Crystal record: CaAu2Si (R-3m)

CaAu2Si was modelled from CaCu2Si (R-3m) by replacing Cu by Au.

r2SCAN: meta-GGA DFT, gave the structure
HSE06: hybrid DFT, relaxed for itself

Computing times, on virtual CPUs of a shared Intel Xeon server
Method | k-points | One run
r2SCAN | 11×11×11 | 69 s on 1 CPU
r2SCAN+SOC | 11×11×11 | 1.8 min on 8 CPUs
HSE06 | 9×9×9 | 46 s on 6 CPUs
HSE12s | 9×9×9 | 51 s on 6 CPUs
One run is the wall time to compute the 4-atom cell from scratch, at fixed geometry with those k-points, plus any analysis of its bands, orbitals and charges, which differs between methods.

The plasma energy is the unscreened one, from the bands' slopes on the Fermi surface, which was sampled on a fine grid of its own, and not on the k-mesh. It is not the plasmon's energy, which is shifted by transitions between bands. Among metals that have been measured, Drude fits to optical data mostly come within 10% of such values for simple and noble metals. They are up to about 40% lower for transition metals and their compounds, and lower still for strongly correlated ones. The mean over directions is a root mean square, and can be far from the value in any one direction: here the values in the basal plane and along c differ by a factor of up to 3.0. Spin-orbit coupling can matter with Au: in tests on metals with 5d elements, it lowered the plasma energy by 5% typically and 17% at most. The resistivity is only the part that phonons cause in a perfect, ordered crystal, by the Boltzmann equation with harmonic phonons and no thermal expansion. In tests, half of 74 compounds measured 1.1 to 2 times r2SCAN's value, or 1.2 to 2.1 times PBEsol's, in part from their defects. A quarter measured more, carbides often several times as much, and a few about a third less than was computed. Spin-orbit coupling is left out, and can matter with Au: in tests with Ta, W, Re, Ir and Pt, leaving it out put the resistivity 4 to 36% low. The mean over directions is the inverse of the mean conductivity, and is near a polycrystal's value. HSE06 tends to make a metal's bands too wide and its moments too large, so a GGA is often nearer to measurement.

The crystal is trigonal (R-3m). Its primitive cell in POSCAR format:
CaAu2Si
1.0
-4.3218 0 0
2.1609 -3.7428 0
2.1609 1.2476 5.2007
Si Ca Au
1 1 2
Direct
0 0.5 0.5
0 0 0
0.4243 0.2122 0.6365
0.5757 0.7878 0.3635

At 0 K, r2SCAN finds no imaginary vibration in a supercell of 256 atoms.

Method | Formation energy (eV/atom) | Volume per atom (Å³) | Resistivity from phonons at 300 K (mean over directions), in μΩ cm | Drude plasma energy (mean over directions), in eV
r2SCAN | −0.471 | 21.03 | 33.9 | 6.46
HSE06 | −0.394 | 21.29 | n/a | n/a

It has no band gap in r2SCAN. It has none in HSE06 or HSE12s either. With denser meshes of phonons and over the Fermi surface, r2SCAN gives a resistivity from phonons at 300 K (mean over directions) of 31.0 μΩ cm.